Relaxed structures: MnAl2

In MnAl2, one Al atom in 24 (next to 6 Al and 6 Mn) was replaced by Zn, Tl or Pb. All runs used one cell of 36 atoms, in which the atoms and the lattice relaxed.

MnAl2 (Cmcm), spin-polarized, not the ground state, relaxed in r2SCAN:
{"group": "Cmcm", "cell": {"a": 3.714, "b": 12.054, "c": 3.736}, "sites": [["Al", "4c", 0, 0.2498, 0.75], ["Al", "4c", 0, 0.424, 0.25], ["Mn", "4c", 0, 0.087, 0.25]]}

MnAl2 (Cmcm), spin-polarized, not the ground state, relaxed in PBEsol:
{"group": "Cmcm", "cell": {"a": 3.536, "b": 12.073, "c": 3.75}, "sites": [["Al", "4c", 0, 0.2516, 0.75], ["Al", "4c", 0, 0.4269, 0.25], ["Mn", "4c", 0, 0.0905, 0.25]]}

MnAl2 (Cmcm), spin-polarized, not the ground state, relaxed in HSE06 (doubtful):
{"group": "Cmcm", "cell": {"a": 3.949, "b": 12.278, "c": 3.898}, "sites": [["Al", "4c", 0, 0.2522, 0.25], ["Al", "4c", 0, 0.421, 0.75], ["Mn", "4c", 0, 0.0838, 0.75]]}

Zn substituting for Al (next to 6 Al and 6 Mn) in MnAl2 (Cmcm), 1 in 24, spin-polarized, not the ground state, relaxed in r2SCAN:
{"group": "Amm2", "cell": {"a": 7.473, "b": 11.198, "c": 12.006}, "sites": [["Al", "2a", 0, 0, 0.0826], ["Al", "2b", 0.5, 0, 0.0814], ["Al", "2b", 0.5, 0, 0.7571], ["Al", "4c", 0.2453, 0, 0.9064], ["Al", "4c", 0.2502, 0, 0.5853], ["Al", "4d", 0, 0.1648, 0.2574], ["Al", "4d", 0, 0.1663, 0.5861], ["Al", "4e", 0.5, 0.1643, 0.257], ["Al", "4e", 0.5, 0.167, 0.584], ["Al", "8f", 0.2498, 0.1664, 0.0821], ["Al", "8f", 0.25, 0.1648, 0.4102], ["Mn", "2a", 0, 0, 0.4219], ["Mn", "2b", 0.5, 0, 0.4213], ["Mn", "4c", 0.2501, 0, 0.2456], ["Mn", "4d", 0, 0.1696, 0.9199], ["Mn", "4e", 0.5, 0.1667, 0.9185], ["Mn", "8f", 0.252, 0.1695, 0.7476], ["Zn", "2a", 0, 0, 0.7556]]}

Zn substituting for Al (next to 6 Al and 6 Mn) in MnAl2 (Cmcm), 1 in 24, spin-polarized, not the ground state, relaxed in PBEsol:
{"group": "Amm2", "cell": {"a": 7.473, "b": 10.687, "c": 12.036}, "sites": [["Al", "2a", 0, 0, 0.08], ["Al", "2b", 0.5, 0, 0.0795], ["Al", "2b", 0.5, 0, 0.7598], ["Al", "4c", 0.2452, 0, 0.9038], ["Al", "4c", 0.2503, 0, 0.5875], ["Al", "4d", 0, 0.1645, 0.2599], ["Al", "4d", 0, 0.1655, 0.5853], ["Al", "4e", 0.5, 0.1637, 0.2596], ["Al", "4e", 0.5, 0.1671, 0.5828], ["Al", "8f", 0.2494, 0.1664, 0.0834], ["Al", "8f", 0.2503, 0.1641, 0.4074], ["Mn", "2a", 0, 0, 0.4254], ["Mn", "2b", 0.5, 0, 0.4252], ["Mn", "4c", 0.2497, 0, 0.2418], ["Mn", "4d", 0, 0.1706, 0.9228], ["Mn", "4e", 0.5, 0.167, 0.9217], ["Mn", "8f", 0.252, 0.17, 0.7444], ["Zn", "2a", 0, 0, 0.7586]]}

Zn substituting for Al (next to 6 Al and 6 Mn) in MnAl2 (Cmcm), 1 in 24, spin-polarized, not the ground state, relaxed in HSE06 (doubtful):
{"group": "Amm2", "cell": {"a": 7.804, "b": 11.84, "c": 12.26}, "sites": [["Al", "2a", 0, 0, 0.081], ["Al", "2b", 0.5, 0, 0.0803], ["Al", "2b", 0.5, 0, 0.7548], ["Al", "4c", 0.2482, 0, 0.9106], ["Al", "4c", 0.2518, 0, 0.586], ["Al", "4d", 0, 0.1665, 0.5821], ["Al", "4d", 0, 0.1668, 0.2547], ["Al", "4e", 0.5, 0.1664, 0.2547], ["Al", "4e", 0.5, 0.1669, 0.5809], ["Al", "8f", 0.2502, 0.1667, 0.4125], ["Al", "8f", 0.2503, 0.1664, 0.0855], ["Mn", "2a", 0, 0, 0.418], ["Mn", "2b", 0.5, 0, 0.4169], ["Mn", "4c", 0.25, 0, 0.2496], ["Mn", "4d", 0, 0.167, 0.9179], ["Mn", "4e", 0.5, 0.1663, 0.9174], ["Mn", "8f", 0.2519, 0.1673, 0.7491], ["Zn", "2a", 0, 0, 0.7526]]}

Tl substituting for Al (next to 6 Al and 6 Mn) in MnAl2 (Cmcm), 1 in 24, spin-polarized, not the ground state, relaxed in r2SCAN:
{"group": "Amm2", "cell": {"a": 7.518, "b": 11.24, "c": 12.158}, "sites": [["Al", "2a", 0, 0, 0.0834], ["Al", "2b", 0.5, 0, 0.0849], ["Al", "2b", 0.5, 0, 0.7566], ["Al", "4c", 0.255, 0, 0.5791], ["Al", "4c", 0.2571, 0, 0.9142], ["Al", "4d", 0, 0.1659, 0.2578], ["Al", "4d", 0, 0.1683, 0.5802], ["Al", "4e", 0.5, 0.1632, 0.2575], ["Al", "4e", 0.5, 0.1679, 0.5827], ["Al", "8f", 0.2501, 0.1667, 0.0832], ["Al", "8f", 0.2504, 0.1659, 0.4089], ["Mn", "2a", 0, 0, 0.4214], ["Mn", "2b", 0.5, 0, 0.4195], ["Mn", "4c", 0.2492, 0, 0.2461], ["Mn", "4d", 0, 0.1708, 0.9244], ["Mn", "4e", 0.5, 0.1673, 0.9196], ["Mn", "8f", 0.2584, 0.1723, 0.746], ["Tl", "2a", 0, 0, 0.7585]]}

Tl substituting for Al (next to 6 Al and 6 Mn) in MnAl2 (Cmcm), 1 in 24, spin-polarized, not the ground state, relaxed in PBEsol:
{"group": "Amm2", "cell": {"a": 7.528, "b": 10.703, "c": 12.153}, "sites": [["Al", "2a", 0, 0, 0.0801], ["Al", "2b", 0.5, 0, 0.0818], ["Al", "2b", 0.5, 0, 0.7588], ["Al", "4c", 0.2549, 0, 0.5826], ["Al", "4c", 0.2571, 0, 0.9112], ["Al", "4d", 0, 0.1659, 0.2604], ["Al", "4d", 0, 0.1672, 0.5795], ["Al", "4e", 0.5, 0.1608, 0.2603], ["Al", "4e", 0.5, 0.1686, 0.5823], ["Al", "8f", 0.2491, 0.1668, 0.0844], ["Al", "8f", 0.2507, 0.1648, 0.406], ["Mn", "2a", 0, 0, 0.4248], ["Mn", "2b", 0.5, 0, 0.4257], ["Mn", "4c", 0.2478, 0, 0.2416], ["Mn", "4d", 0, 0.1723, 0.9275], ["Mn", "4e", 0.5, 0.1683, 0.9221], ["Mn", "8f", 0.2595, 0.1731, 0.7428], ["Tl", "2a", 0, 0, 0.7617]]}

Tl substituting for Al (next to 6 Al and 6 Mn) in MnAl2 (Cmcm), 1 in 24, spin-polarized, not the ground state, relaxed in HSE06 (doubtful):
{"group": "Amm2", "cell": {"a": 7.86, "b": 11.933, "c": 12.38}, "sites": [["Al", "2a", 0, 0, 0.0807], ["Al", "2b", 0.5, 0, 0.0831], ["Al", "2b", 0.5, 0, 0.7552], ["Al", "4c", 0.2586, 0, 0.581], ["Al", "4c", 0.2586, 0, 0.9177], ["Al", "4d", 0, 0.167, 0.2541], ["Al", "4d", 0, 0.1692, 0.5775], ["Al", "4e", 0.5, 0.1635, 0.255], ["Al", "4e", 0.5, 0.1675, 0.5797], ["Al", "8f", 0.2505, 0.1662, 0.412], ["Al", "8f", 0.251, 0.1662, 0.086], ["Mn", "2a", 0, 0, 0.4183], ["Mn", "2b", 0.5, 0, 0.4152], ["Mn", "4c", 0.2487, 0, 0.2496], ["Mn", "4d", 0, 0.1696, 0.9198], ["Mn", "4e", 0.5, 0.1686, 0.9184], ["Mn", "8f", 0.2605, 0.1712, 0.7491], ["Tl", "2a", 0, 0, 0.7535]]}

Pb substituting for Al (next to 6 Al and 6 Mn) in MnAl2 (Cmcm), 1 in 24, spin-polarized, not the ground state, relaxed in r2SCAN:
{"group": "Amm2", "cell": {"a": 7.532, "b": 11.235, "c": 12.201}, "sites": [["Al", "2a", 0, 0, 0.0841], ["Al", "2b", 0.5, 0, 0.0865], ["Al", "2b", 0.5, 0, 0.7568], ["Al", "4c", 0.2556, 0, 0.577], ["Al", "4c", 0.26, 0, 0.9169], ["Al", "4d", 0, 0.1666, 0.2579], ["Al", "4d", 0, 0.1689, 0.5779], ["Al", "4e", 0.5, 0.1636, 0.2576], ["Al", "4e", 0.5, 0.1678, 0.5821], ["Al", "8f", 0.2501, 0.1669, 0.4082], ["Al", "8f", 0.2502, 0.1668, 0.0838], ["Mn", "2a", 0, 0, 0.4213], ["Mn", "2b", 0.5, 0, 0.4186], ["Mn", "4c", 0.2489, 0, 0.2465], ["Mn", "4d", 0, 0.1695, 0.9258], ["Mn", "4e", 0.5, 0.1676, 0.92], ["Mn", "8f", 0.2587, 0.1717, 0.7452], ["Pb", "2a", 0, 0, 0.7602]]}

Pb substituting for Al (next to 6 Al and 6 Mn) in MnAl2 (Cmcm), 1 in 24, spin-polarized, not the ground state, relaxed in PBEsol:
{"group": "Amm2", "cell": {"a": 7.539, "b": 10.67, "c": 12.194}, "sites": [["Al", "2a", 0, 0, 0.0811], ["Al", "2b", 0.5, 0, 0.0836], ["Al", "2b", 0.5, 0, 0.7592], ["Al", "4c", 0.2553, 0, 0.5804], ["Al", "4c", 0.261, 0, 0.9137], ["Al", "4d", 0, 0.1661, 0.2604], ["Al", "4d", 0, 0.1679, 0.577], ["Al", "4e", 0.5, 0.1621, 0.2608], ["Al", "4e", 0.5, 0.1684, 0.5818], ["Al", "8f", 0.2493, 0.1671, 0.0851], ["Al", "8f", 0.2506, 0.166, 0.4051], ["Mn", "2a", 0, 0, 0.4247], ["Mn", "2b", 0.5, 0, 0.4253], ["Mn", "4c", 0.2482, 0, 0.2417], ["Mn", "4d", 0, 0.1706, 0.9286], ["Mn", "4e", 0.5, 0.1685, 0.9234], ["Mn", "8f", 0.2586, 0.1717, 0.7415], ["Pb", "2a", 0, 0, 0.7634]]}

Pb substituting for Al (next to 6 Al and 6 Mn) in MnAl2 (Cmcm), 1 in 24, spin-polarized, not the ground state, relaxed in HSE06 (doubtful):
{"group": "Amm2", "cell": {"a": 7.855, "b": 11.936, "c": 12.463}, "sites": [["Al", "2a", 0, 0, 0.081], ["Al", "2b", 0.5, 0, 0.0843], ["Al", "2b", 0.5, 0, 0.756], ["Al", "4c", 0.2586, 0, 0.5794], ["Al", "4c", 0.2606, 0, 0.92], ["Al", "4d", 0, 0.1674, 0.2546], ["Al", "4d", 0, 0.1691, 0.5756], ["Al", "4e", 0.5, 0.1628, 0.2552], ["Al", "4e", 0.5, 0.1672, 0.5787], ["Al", "8f", 0.251, 0.1662, 0.0865], ["Al", "8f", 0.251, 0.166, 0.4109], ["Mn", "2a", 0, 0, 0.4186], ["Mn", "2b", 0.5, 0, 0.4146], ["Mn", "4c", 0.2474, 0, 0.2497], ["Mn", "4d", 0, 0.1709, 0.9208], ["Mn", "4e", 0.5, 0.1691, 0.9185], ["Mn", "8f", 0.2615, 0.1716, 0.7485], ["Pb", "2a", 0, 0, 0.7573]]}
